Crystal record: MoRhP (P-62m)

MoRhP was derived from TaRhP (P-62m) by replacing Ta by Mo.

We optimised the atoms and lattice with plane-wave r2SCAN in our DFT code, keeping the symmetry. For comparison we relaxed it with PBEsol (our DFT code).

Computing times, on virtual CPUs of a shared Intel Xeon server
Method | k-points | One run
r2SCAN (our DFT code) | 6×6×9 | 72 s on 1 CPU
PBEsol (our DFT code) | 6×6×9 | 57 s on 1 CPU
revTPSS (VASP) | 6×6×9 | not given
HSE06 (our DFT code) | 6×6×9 | 2.3 min on 6 CPUs
One run is the wall time to compute the 9-atom cell from scratch, at fixed geometry with those k-points, plus any analysis of its bands, orbitals and charges, which differs between methods.

The formation energy's elemental references include orthorhombic P. The resistivity is only the part that phonons cause in a perfect, ordered crystal, by the Boltzmann equation with harmonic phonons and no thermal expansion. In tests, half of 74 compounds measured 1.1 to 2 times r2SCAN's value, or 1.2 to 2.1 times PBEsol's, in part from their defects. A quarter measured more, carbides often several times as much, and a few about a third less than was computed. The mean over directions is the inverse of the mean conductivity, and is near a polycrystal's value.

Property | r2SCAN | PBEsol
Formation energy (eV/atom) | −0.624 | −0.677
Volume per atom (Å³) | 13.60 | 13.38
Resistivity from phonons at 300 K (mean over directions), in μΩ cm | n/a | 74
Bulk modulus (GPa) | n/a | 269

It has no band gap in r2SCAN, and the states at the Fermi level are mainly Mo d and Rh d. It has none in HSE06 either.

At 0 K, r2SCAN finds no imaginary vibration in a supercell of 144 atoms.

data_MoRhP
_symmetry_space_group_name_H-M 'P-62m'
_symmetry_Int_Tables_number 189
_cell_length_a 6.017
_cell_length_b 6.017
_cell_length_c 3.903
_cell_angle_alpha 90
_cell_angle_beta 90
_cell_angle_gamma 120
loop_
_atom_site_label
_atom_site_fract_x
_atom_site_fract_y
_atom_site_fract_z
P1 0 0 0
P2 0.3333 0.6667 0.5
Rh1 0 0.2646 0.5
Mo1 0 0.6003 0